Relaxed structures: YScNb2O8

A uniaxial stress strained YScNb2O8 along [010]. Positive strain is tensile. Indices refer to the conventional cell of the ordered crystal (P1). The atoms and the rest of the lattice relaxed, so that the only stress is the imposed one.

YScNb2O8 (P1), relaxed in PBE (VASP):
12
Lattice="-5.1503 -0.0002 0.001 0.0762 0.0273 5.1445 0.8003 5.3187 0.0274" pbc="T T T"
Y -0.636 5.132 0.159
O 0.252 3.126 1.065
O -2.617 1.58 1.172
O -2.202 4.01 1.368
O -0.338 0.667 1.858
Nb -1.07 2.476 2.29
Sc -3.693 0.255 2.701
O -4.557 2.201 3.667
O -2.186 1.338 3.772
O -1.599 3.716 3.803
O -3.778 4.698 4.356
Nb -3.217 2.877 4.827

YScNb2O8 (P1), -0.5% uniaxial strain along [010], relaxed in PBE (VASP):
12
Lattice="-5.1244 0.0053 0.0039 0.0729 0.0293 5.1526 0.7905 5.3231 0.0291" pbc="T T T"
Y -0.64 5.14 0.164
O 0.245 3.125 1.061
O -2.61 1.583 1.175
O -2.199 4.015 1.373
O -0.34 0.665 1.866
Nb -1.069 2.479 2.297
Sc -3.673 0.254 2.708
O -4.539 2.214 3.67
O -2.175 1.346 3.782
O -1.596 3.726 3.807
O -3.764 4.712 4.371
Nb -3.206 2.886 4.838

YScNb2O8 (P1), -1% uniaxial strain along [010], relaxed in PBE (VASP):
12
Lattice="-5.0986 0.0106 0.0068 0.0695 0.0315 5.1617 0.7809 5.3269 0.031" pbc="T T T"
Y -0.644 5.147 0.169
O 0.236 3.121 1.054
O -2.604 1.585 1.178
O -2.197 4.017 1.38
O -0.344 0.661 1.877
Nb -1.068 2.482 2.304
Sc -3.652 0.253 2.717
O -4.519 2.231 3.671
O -2.163 1.353 3.794
O -1.593 3.737 3.812
O -3.748 4.729 4.391
Nb -3.195 2.896 4.851

YScNb2O8 (P1), -1.5% uniaxial strain along [010], relaxed in PBE (VASP):
12
Lattice="-5.0729 0.0158 0.0094 0.0664 0.0336 5.1703 0.7712 5.3314 0.0329" pbc="T T T"
Y -0.648 5.155 0.173
O 0.229 3.119 1.048
O -2.597 1.589 1.181
O -2.194 4.021 1.386
O -0.346 0.659 1.886
Nb -1.067 2.485 2.311
Sc -3.632 0.252 2.725
O -4.5 2.247 3.672
O -2.152 1.361 3.804
O -1.589 3.747 3.817
O -3.732 4.744 4.409
Nb -3.183 2.906 4.863

YScNb2O8 (P1), -1.5% uniaxial strain along [010], other dimensions held, relaxed in PBE (VASP):
12
Lattice="-5.0729 -0.0002 0.0011 0.075 0.0273 5.1447 0.7882 5.3187 0.0273" pbc="T T T"
Y -0.635 5.134 0.165
O 0.24 3.107 1.033
O -2.594 1.571 1.177
O -2.186 3.998 1.368
O -0.341 0.646 1.874
Nb -1.055 2.469 2.295
Sc -3.626 0.244 2.708
O -4.481 2.222 3.634
O -2.136 1.349 3.785
O -1.568 3.732 3.79
O -3.71 4.719 4.377
Nb -3.166 2.883 4.834
